Relaxed structures: Sn5S7Se3

Sheets with different numbers of layers were taken from layered Sn5S7Se3, stacked as in the bulk. Each sheet stands free in vacuum, and its atoms and in-plane lattice relaxed.

Sn5S7Se3 (Cm), relaxed in PBE+D3(BJ) (VASP):
{"group": "Cm", "cell": {"a": 13.42, "b": 3.722, "c": 14.144, "beta": 94.08}, "sites": [["S", "2a", 0.0339, 0, 0.1863], ["S", "2a", 0.067, 0.5, 0.6167], ["S", "2a", 0.2342, 0, 0.781], ["S", "2a", 0.269, 0.5, 0.216], ["S", "2a", 0.3329, 0.5, 0.5819], ["S", "2a", 0.3687, 0, 0.0198], ["S", "2a", 0.4325, 0, 0.3846], ["Se", "2a", 0.1458, 0.5, 0.9889], ["Se", "2a", 0.1556, 0, 0.4103], ["Se", "2a", 0.4569, 0.5, 0.8129], ["Sn", "2a", 0.0013, 0, 0.0031], ["Sn", "2a", 0.1012, 0.5, 0.7982], ["Sn", "2a", 0.1995, 0, 0.5996], ["Sn", "2a", 0.2999, 0.5, 0.3991], ["Sn", "2a", 0.4013, 0, 0.2016]]}

A sheet of Sn5S7Se3 (Cm), 1 layer, relaxed in PBE+D3(BJ) (VASP):
15
Lattice="3.7204 0 0 -1.8602 16.0384 0 0 0 16.2907" pbc="T T F"
Se 1.86 7.464 6.451
S 0 10.713 6.649
Se 1.86 13.929 6.562
S 1.86 1.097 6.738
S 0 4.233 6.683
Sn 0 6.395 8.098
Sn 1.86 9.615 8.089
Sn 0 0.045 8.211
Sn 1.86 3.224 8.182
Sn 0 12.798 8.171
S 1.86 5.382 9.597
S 0 8.533 9.553
S 1.86 11.695 9.613
S 0 2.189 9.669
Se 0 14.957 9.829

A sheet of Sn5S7Se3 (Cm), 2 layers, relaxed in PBE+D3(BJ) (VASP):
30
Lattice="3.7241 0 0 -1.8621 16.054 0 0 0 22.1776" pbc="T T F"
Se 1.862 7.48 6.471
Se 1.862 13.934 6.526
S 1.862 1.111 6.71
S 0 4.244 6.691
S 0 10.708 6.662
Sn 0 6.406 8.109
Sn 1.862 9.628 8.118
Sn 0 12.816 8.146
Sn 0 0.039 8.169
Sn 1.862 3.223 8.178
S 0 2.17 9.648
S 1.862 5.386 9.6
S 0 8.541 9.577
S 1.862 11.73 9.604
Se 0 14.973 9.789
Se 0 4.264 12.369
Se 0 10.717 12.455
S 1.862 1.039 12.568
S 1.862 7.504 12.553
S 1.862 13.926 12.616
Sn 1.862 3.193 14.009
Sn 0 6.412 13.998
Sn 0 0.011 14.05
Sn 1.862 9.592 14.064
Sn 0 12.876 14.092
S 0 2.156 15.49
S 1.862 5.329 15.465
S 0 8.496 15.513
S 0 15.031 15.534
Se 1.862 11.761 15.715
